Relaxed structures: Ta3AlC2

A uniaxial stress strained Ta3AlC2 along [0001]. Positive strain is tensile. The atoms and the rest of the lattice relaxed, so that the only stress is the imposed one.

Ta3AlC2 (P63/mmc), -0.75% uniaxial strain along [0001], relaxed in r2SCAN (VASP):
{"group": "P6_3/mmc", "cell": {"a": 3.095, "c": 19.064}, "sites": [["Al", "2b", 0, 0, 0.25], ["C", "4f", "1/3", "2/3", 0.5685], ["Ta", "2a", 0, 0, 0], ["Ta", "4f", "1/3", "2/3", 0.1346]]}

Ta3AlC2 (P63/mmc), -0.75% uniaxial strain along [0001], relaxed in PBEsol (VASP):
{"group": "P6_3/mmc", "cell": {"a": 3.082, "c": 18.983}, "sites": [["Al", "2b", 0, 0, 0.25], ["C", "4f", "1/3", "2/3", 0.5686], ["Ta", "2a", 0, 0, 0], ["Ta", "4f", "1/3", "2/3", 0.1343]]}

Ta3AlC2 (P63/mmc), -1.5% uniaxial strain along [0001], relaxed in r2SCAN (VASP):
{"group": "P6_3/mmc", "cell": {"a": 3.101, "c": 18.92}, "sites": [["Al", "2b", 0, 0, 0.25], ["C", "4f", "1/3", "2/3", 0.5687], ["Ta", "2a", 0, 0, 0], ["Ta", "4f", "1/3", "2/3", 0.1349]]}

Ta3AlC2 (P63/mmc), -1.5% uniaxial strain along [0001], relaxed in PBEsol (VASP):
{"group": "P6_3/mmc", "cell": {"a": 3.088, "c": 18.84}, "sites": [["Al", "2b", 0, 0, 0.25], ["C", "4f", "1/3", "2/3", 0.5688], ["Ta", "2a", 0, 0, 0], ["Ta", "4f", "1/3", "2/3", 0.1346]]}

Ta3AlC2 (P63/mmc), -2.25% uniaxial strain along [0001], relaxed in r2SCAN (VASP):
{"group": "P6_3/mmc", "cell": {"a": 3.107, "c": 18.776}, "sites": [["Al", "2b", 0, 0, 0.25], ["C", "4f", "1/3", "2/3", 0.5689], ["Ta", "2a", 0, 0, 0], ["Ta", "4f", "1/3", "2/3", 0.1352]]}

Ta3AlC2 (P63/mmc), -2.25% uniaxial strain along [0001], relaxed in PBEsol (VASP):
{"group": "P6_3/mmc", "cell": {"a": 3.095, "c": 18.696}, "sites": [["Al", "2b", 0, 0, 0.25], ["C", "4f", "1/3", "2/3", 0.569], ["Ta", "2a", 0, 0, 0], ["Ta", "4f", "1/3", "2/3", 0.1348]]}

Ta3AlC2 (P63/mmc), -2.25% uniaxial strain along [0001], other dimensions held, relaxed in r2SCAN (VASP):
{"group": "P6_3/mmc", "cell": {"a": 3.09, "c": 18.776}, "sites": [["Al", "2b", 0, 0, 0.25], ["C", "4f", "1/3", "2/3", 0.5689], ["Ta", "2a", 0, 0, 0], ["Ta", "4f", "1/3", "2/3", 0.1355]]}

Ta3AlC2 (P63/mmc), -2.25% uniaxial strain along [0001], other dimensions held, relaxed in PBEsol (VASP):
{"group": "P6_3/mmc", "cell": {"a": 3.077, "c": 18.696}, "sites": [["Al", "2b", 0, 0, 0.25], ["C", "4f", "1/3", "2/3", 0.569], ["Ta", "2a", 0, 0, 0], ["Ta", "4f", "1/3", "2/3", 0.1351]]}
